Crystal record: HfMo2CN2 (I4mm)

This crystal was modelled from HfNb2CN2 (I4mm; itself made from NbN by substitution) by replacing Nb by Mo.

The geometry is from r2SCAN (500 eV cutoff) under symmetry constraints. Values from the hybrid HSE06 follow a separate relaxation.

Computing times, on virtual CPUs of a shared AMD EPYC server
Method | k-points | One run
r2SCAN | 13×13×13 | 97 s on 1 CPU
r2SCAN+D3(BJ)+SOC | 13×13×13 | 85 s on 2 CPUs
HSE06 | 11×11×11 | 49 s on 8 CPUs
HSE12s+SOC | 11×11×11 | 5.5 min on 16 CPUs
One run is the wall time to compute the 6-atom cell from scratch, at fixed geometry with those k-points, plus any analysis of its bands, orbitals and charges, which differs between methods.

A machine-learned potential finds that this structure, once disturbed, distorts and gains at least 54 meV per atom. The formation energy's elemental references include diamond-cubic C. The plasma energy is the unscreened one, from the bands' slopes on the Fermi surface, which was sampled on a fine grid of its own, and not on the k-mesh. It is not the plasmon's energy, which is shifted by transitions between bands. Among metals that have been measured, Drude fits to optical data mostly come within 10% of such values for simple and noble metals. They are up to about 40% lower for transition metals and their compounds, and lower still for strongly correlated ones. The mean over directions is a root mean square, and can be far from the value in any one direction: here the values in the basal plane and along c differ by a factor of up to 4.5. Spin-orbit coupling can matter with Hf: in tests on metals with 5d elements, it lowered the plasma energy by 5% typically and 17% at most. The product ρλ of resistivity and mean free path follows from the Fermi surface alone, which was sampled on a fine grid of its own, and not on the k-mesh. It assumes one mean free path λ for all electrons, and gives neither ρ nor λ by itself. The smaller it is, the less resistivity a thin film's or wire's surfaces add. As a guide to real films it is rough: among metals that have been measured, fits to resistivity against thickness match it for some, and are larger for most, at times tenfold. The mean over directions is a harmonic one, and can be far from the value in any one direction: here the values in the basal plane and along c differ more than tenfold. Spin-orbit coupling can matter with Hf: in tests on W and Pt, it raised ρλ by 10 to 25%. HSE06 tends to make a metal's bands too wide and its moments too large, so a GGA is often nearer to measurement.

data_HfMo2CN2
_symmetry_space_group_name_H-M 'I4mm'
_symmetry_Int_Tables_number 107
_cell_length_a 3.078
_cell_length_b 3.078
_cell_length_c 13.967
_cell_angle_alpha 90
_cell_angle_beta 90
_cell_angle_gamma 90
loop_
_atom_site_label
_atom_site_fract_x
_atom_site_fract_y
_atom_site_fract_z
C1 0 0 0.0027
N1 0 0 0.6567
N2 0 0 0.3208
Mo1 0 0 0.8602
Mo2 0 0 0.4955
Hf1 0 0 0.1642

At 0 K, PBEsol in a DFT program finds it unstable, with imaginary vibration at the zone centre (down to 164i cm⁻¹).

Formation energy (eV/atom): r2SCAN gives −0.694, HSE06 gives −0.571
Volume per atom (Å³): r2SCAN gives 11.03, HSE06 gives 10.89
Drude plasma energy (mean over directions), in eV: r2SCAN gives 5.15
Resistivity times mean free path, ρλ (mean over directions), in 10⁻¹⁶ Ω m²: r2SCAN gives 11.79

It has no band gap in r2SCAN, and the states at the Fermi level are mainly Mo d. It has none in HSE06 or HSE12s+SOC either. PBEsol in a DFT program disagrees on the resistivity times mean free path, ρλ (mean over directions), giving 8.64 × 10⁻¹⁶ Ω m².